Relaxed structures: TiNb

In TiNb, every Nb atom was replaced by V or Ta. Each began in the structure of TiNb, and the atoms and the lattice relaxed within its symmetry.

TiTa (I41/amd), unstable to distortion according to a learned potential, relaxed in PBEsol (Quantum ESPRESSO):
{"group": "I4_1/amd", "origin": 2, "cell": {"a": 6.481, "c": 6.492}, "sites": [["Ta", "8d", 0, 0, 0.5], ["Ti", "8c", 0, 0, 0]]}

TiV (I41/amd), held on the lattice of TiNb, spin-polarized, relaxed in PBEsol (Quantum ESPRESSO):
{"group": "I4_1/amd", "origin": 2, "cell": {"a": 6.462, "c": 6.493}, "sites": [["Ti", "8c", 0, 0, 0], ["V", "8d", 0, 0, 0.5]]}
